Relaxed structures: Lu2O3

Films of Lu2O3 with (0001) faces were cut to different thicknesses. Each has the bulk's composition, and bare surfaces. The in-plane lattice was held at the bulk's, and all atoms relaxed.

The (0001) surface of Lu2O3 (P-3m1), 5.8 Å film, relaxed in PBE (VASP):
5
Lattice="3.5645 0 0 -1.7822 3.0869 0 0 0 17.0801" pbc="T T F"
O 0 2.058 6.446
Lu 1.782 1.029 7.094
O 0 0 8.54
Lu 0 2.058 9.986
O 1.782 1.029 10.634

The (0001) surface of Lu2O3 (P-3m1), 11.5 Å film, relaxed in PBE (VASP):
10
Lattice="3.5645 0 0 -1.7822 3.0869 0 0 0 22.8431" pbc="T T F"
O 0 2.058 6.446
Lu 1.782 1.029 7.092
O 0 0 8.544
Lu 0 2.058 9.983
O 1.782 1.029 10.581
O 0 2.058 12.262
Lu 1.782 1.029 12.86
O 0 0 14.299
Lu 0 2.058 15.751
O 1.782 1.029 16.398

The (0001) surface of Lu2O3 (P-3m1), 17.3 Å film, relaxed in PBE (VASP):
15
Lattice="3.5645 0 0 -1.7822 3.0869 0 0 0 28.6061" pbc="T T F"
O 0 2.058 6.444
Lu 1.782 1.029 7.09
O 0 0 8.542
Lu 0 2.058 9.982
O 1.782 1.029 10.579
O 0 2.058 12.262
Lu 1.782 1.029 12.858
O 0 0 14.303
Lu 0 2.058 15.748
O 1.782 1.029 16.344
O 0 2.058 18.027
Lu 1.782 1.029 18.624
O 0 0 20.064
Lu 0 2.058 21.516
O 1.782 1.029 22.162
